BeCdHg2Te4 (I-4)

BeCdHg2Te4 was built from BeCd3Te4 (I-42m) by replacing 66.7% of the Cd by Hg in an ordered pattern.

How was it computed?
Structure relaxed by HSE06 in our DFT code. Relaxed separately: r2SCAN (our DFT code) and the machine-learned potential PET-OMat-S.

Computing times, on virtual CPUs of a shared AMD EPYC server
Method | k-points | One run
HSE06 (our DFT code) | 5×5×5 | 88 s on 6 CPUs
r2SCAN (our DFT code) | 5×5×5 | 1.8 min on 1 CPU
TPSSh (VASP) | 3×3×3 | not given
PET-OMat-S | n/a | under 1 s on 1 CPU
One run is the wall time to compute the 8-atom cell from scratch, at fixed geometry with those k-points, plus any analysis of its bands, orbitals and charges, which differs between methods. Semilocal runs correct the energies, forces and stresses of TPSSh (VASP) for a coarse k-mesh, and a single run's time leaves them out.

Spin-orbit coupling is left out of the properties listed below, though the crystal holds Hg and Te.

Where are the atoms?
The crystal is tetragonal, I-4 (No. 82), with a = 6.319 Å, c = 12.606 Å. Its sites are Be 2b (0, 0, 1/2); Hg 2a (0, 0, 0), 2c (0, 1/2, 1/4); Cd 2d (1/2, 0, 1/4); Te 8g (0.276, 0.276, 0.1141). Be has 4 Te at 2.46 Å; Cd has 4 Te at 2.82 Å; Hg has 4 Te at 2.83 to 2.86 Å.

What does the calculation predict?
Band gap (eV): HSE06 gives 1.19, r2SCAN gives 0.79
Formation energy (eV/atom): HSE06 gives −0.394, r2SCAN gives −0.339, PET-OMat-S gives −0.270
Volume per atom (Å³): HSE06 gives 31.46, r2SCAN gives 31.62, PET-OMat-S gives 32.52
Bulk modulus (GPa): PET-OMat-S gives 38
Harmonic-mean electron mass (m_e): r2SCAN gives 0.073
Harmonic-mean hole mass (m_e): r2SCAN gives 0.16

In HSE06 the gap is direct. GAM typically makes a semiconductor's gap 0.7 eV too narrow. GAM in the program VASP disagrees on the band gap, giving 0.15 eV. PBEsol in our DFT code disagrees on the band gap, giving 0.44 eV.

What is known of its stability?
At 0 K, HSE06 finds no imaginary vibration at the zone centre.